Relaxed structures: Cs4BiNbI12

In Cs4BiNbI12, every I atom was replaced by Cl or Br. Each began in the structure of Cs4BiNbI12, and the atoms and the lattice relaxed within its symmetry.

Cs4BiNbBr12 (R-3m), held on the lattice of Cs4BiNbI12, relaxed in PBE:
{"group": "R-3m", "cell": {"a": 8.635, "c": 41.818}, "sites": [["Bi", "3b", 0, 0, 0.5], ["Br", "18h", 0.018, 0.509, 0.1261], ["Br", "18h", 0.055, 0.5275, 0.6315], ["Cs", "6c", 0, 0, 0.1434], ["Cs", "6c", 0, 0, 0.3928], ["Nb", "3a", 0, 0, 0]]}
